SmCr4Ge2 (I4/mcm)

The starting structure is that of NdNi4Sn2 (I4/mcm), with Nd replaced by Sm, Ni replaced by Cr, and Sn replaced by Ge.

VASP relaxed the atoms and the lattice in PBE, with PBE PAW potentials (Cr_pv, Ge_d, Sm_3), a 520 eV cutoff, Gaussian smearing of 0.1 eV and 5×5×5 k-points along the computed cell's own vectors. The spins are collinear and spin–orbit coupling is left out, so no moment has an orbital part. An atom's moment is the part within a sphere round it, so the atoms' moments needn't add up to the cell's. In a test, such moments on V to Ni lay typically 0.2 to 0.4 μB from measured ordered moments. In a test, a search of spin orders like the one below ended with antiparallel spins for three in four known antiferromagnets, and with parallel ones for seven in eight ferromagnets.

Computing times, on virtual CPUs of a shared server
Method | k-points | Work | Runs | Total CPU time
PBE (VASP) | 5×5×5 | 1 cell of 14 atoms, relaxed | 9 | 6.5 h
A total includes any relaxation, mostly from another method's geometry, and further runs for band edges, spin states, other properties or references, whose cells and meshes can differ.

A machine-learned potential finds that the relaxed structure, once disturbed, distorts and gains about 54 meV per atom or more. The 4f electrons of Sm are frozen in the core, as in Sm³⁺, so no computed moment includes theirs. By Hund's rules the free ion has 0.71 μB, from spin and orbit together, and a crystal's field can lower that. The PBE formation energy is against the pure elements, each relaxed by the same method, and has no fitted corrections. In a test on known compounds, such values lay typically 0.05 eV per atom from measured enthalpies, and over 0.18 in one case of ten. It doesn't show whether the crystal is stable against other compounds.

The crystal is tetragonal (I4/mcm). Its 14-atom cell in fractional coordinates:
a, b, c = 6.683, 6.683, 6.683 Å; α, β, γ = 108.2°, 108.2°, 112.04°
Cr 0.2966 0.7966 0.7582
Cr 0.0383 0.5383 0.2418
Cr 0.5383 0.2966 0.5
Cr 0.7966 0.0383 0.5
Cr 0.2034 0.9617 0.5
Cr 0.4617 0.7034 0.5
Cr 0.7034 0.2034 0.2418
Cr 0.9617 0.4617 0.7582
Ge 0.3314 0.8314 0.1627
Ge 0.6686 0.1686 0.8373
Ge 0.1686 0.3314 0.5
Ge 0.8314 0.6686 0.5
Sm 0.25 0.25 0
Sm 0.75 0.75 0

Spin moments in μB, without the 4f electrons of Sm, in the same order of atoms:
PBE: 1.80 1.80 1.80 1.80 −1.80 −1.80 −1.80 −1.80 0.00 0.00 0.00 0.00 0.00 0.00

Property | Method and value
Net spin moment of the 14-atom cell, without the 4f electrons of Sm | PBE gives 0.00 μB
Formation energy | PBE gives −0.082 eV/atom
Volume | PBE gives 16.39 Å³ per atom

In PBE the state given has antiparallel spins that cancel, and no gap or one of under 0.1 eV. Its spins started with sizes of 3 μB on Cr. The crystal was first relaxed from a start with parallel spins, and two other patterns of signs were then tried at that geometry. The lower lay 40 meV per atom of Cr below the first state, so it was relaxed in its turn and is the one given. The first had no atom with a moment of 0.1 μB or more, with a net moment of 0.00 μB for this cell. An order that wasn't tried may lie lower. The relaxation kept the symmetry of the atoms and their starting spins. Any distortions of under 0.02 Å were then averaged out.